Relaxed structures: TaNbSe5

In TaNbSe5, every Nb atom was replaced by V or Sb. Each began in the structure of TaNbSe5, and the atoms and the lattice relaxed within its symmetry.

TaVSe5 (Pm), unstable to distortion according to a learned potential, relaxed in PBE (VASP):
{"group": "Pm", "cell": {"a": 7.462, "b": 4.029, "c": 7.997, "beta": 100.1}, "sites": [["Se", "1a", 0.2767, 0, 0.8565], ["Se", "1a", 0.5003, 0, 0.5056], ["Se", "1a", 0.693, 0, 0.1499], ["Se", "1b", 0.2446, 0.5, 0.2032], ["Se", "1b", 0.7971, 0.5, 0.829], ["Ta", "1a", 0.5944, 0, 0.8024], ["V", "1a", 0.394, 0, 0.1533]]}

TaSbSe5 (Pm), unstable to distortion according to a learned potential, relaxed in PBE (VASP):
{"group": "Pm", "cell": {"a": 7.06, "b": 3.923, "c": 10.077, "beta": 90.53}, "sites": [["Sb", "1a", 0.3761, 0, 0.8483], ["Se", "1a", 0.2627, 0, 0.1375], ["Se", "1a", 0.3418, 0, 0.3728], ["Se", "1a", 0.7019, 0, 0.9695], ["Se", "1b", 0.4172, 0.5, 0.6761], ["Se", "1b", 0.7939, 0.5, 0.2862], ["Ta", "1a", 0.6064, 0, 0.2096]]}
